MoAlB4 (P6/mmm)

The starting structure is a calculated one from the Open Quantum Materials Database.

How was it computed?
r2SCAN: meta-GGA DFT (our DFT code), gave the structure
PBEsol: plane-wave DFT (our DFT code), relaxed for itself

Computing times, on virtual CPUs of a shared AMD EPYC server
Method | k-points | One run
r2SCAN (our DFT code) | 15×15×6 | 22 s on 1 CPU
r2SCAN (VASP) | 15×15×6 | not given
PBEsol (our DFT code) | 15×15×6 | 14 s on 1 CPU
rSCAN (VASP) | 15×15×6 | not given
OFR2 (VASP) | 15×15×6 | not given
HSE06 (our DFT code) | 12×12×5 | 30 s on 2 CPUs
RPA@r2SCAN (VASP) | n/a | not given
PBEsol+DMFT (w2dynamics) | 24×24×10 | not given
One run is the wall time to compute the 6-atom cell from scratch, at fixed geometry with those k-points, plus any analysis of its bands, orbitals and charges, which differs between methods. The RPA's time for a cell covers about twenty starts of its program, on the primitive cell and several k-meshes, which count as one run. DMFT's k-points and times are for primitive cells, which can have fewer atoms, and one run covers its bands and all the iterations of its loop.

The plasma energy is the unscreened one, from the bands' slopes on the Fermi surface, which was sampled on a fine grid of its own, and not on the k-mesh. It is not the plasmon's energy, which is shifted by transitions between bands. Among metals that have been measured, Drude fits to optical data mostly come within 10% of such values for simple and noble metals. They are up to about 40% lower for transition metals and their compounds, and lower still for strongly correlated ones. The mean over directions is a root mean square. The product ρλ of resistivity and mean free path follows from the Fermi surface alone, which was sampled on a fine grid of its own, and not on the k-mesh. It assumes one mean free path λ for all electrons, and gives neither ρ nor λ by itself. The smaller it is, the less resistivity a thin film's or wire's surfaces add. As a guide to real films it is rough: among metals that have been measured, fits to resistivity against thickness match it for some, and are larger for most, at times tenfold. The mean over directions is a harmonic one.

Where are the atoms?
data_MoAlB4
_symmetry_space_group_name_H-M 'P6/mmm'
_symmetry_Int_Tables_number 191
_cell_length_a 2.969
_cell_length_b 2.969
_cell_length_c 6.744
_cell_angle_alpha 90
_cell_angle_beta 90
_cell_angle_gamma 120
loop_
_atom_site_label
_atom_site_fract_x
_atom_site_fract_y
_atom_site_fract_z
B1 0.3333 0.6667 0.2592
Al1 0 0 0.5
Mo1 0 0 0

What does the calculation predict?
Formation energy (eV/atom): r2SCAN gives −0.174, PBEsol gives −0.211
Volume per atom (Å³): r2SCAN gives 8.58, PBEsol gives 8.53
Drude plasma energy (mean over directions), in eV: r2SCAN gives 5.83, PBEsol gives 5.83
Resistivity times mean free path, ρλ (mean over directions), in 10⁻¹⁶ Ω m²: r2SCAN gives 9.11, PBEsol gives 8.54

It has no band gap in r2SCAN, and the states at the Fermi level are mainly Mo d and B p. It has none in HSE06 either. Dynamical mean-field theory (PBEsol+DMFT in w2dynamics; U = 3.2 eV and J = 0.53 eV on Mo d) describes the paramagnet at 600 K. Such results depend on U and J. The paramagnet is a Fermi liquid. It has a mass enhancement of 1.1 and no large unscreened d moment.

What is known of its stability?
At 0 K, PBEsol finds no imaginary vibration in a supercell of 300 atoms. The RPA's numerical error is about 5 meV per atom in a crystal with a clear gap and 15 in one without, or at times three times that, so it doesn't resolve smaller differences. In RPA@r2SCAN (VASP), at the r2SCAN geometry, this crystal's formation energy from the elements is −0.169 eV/atom.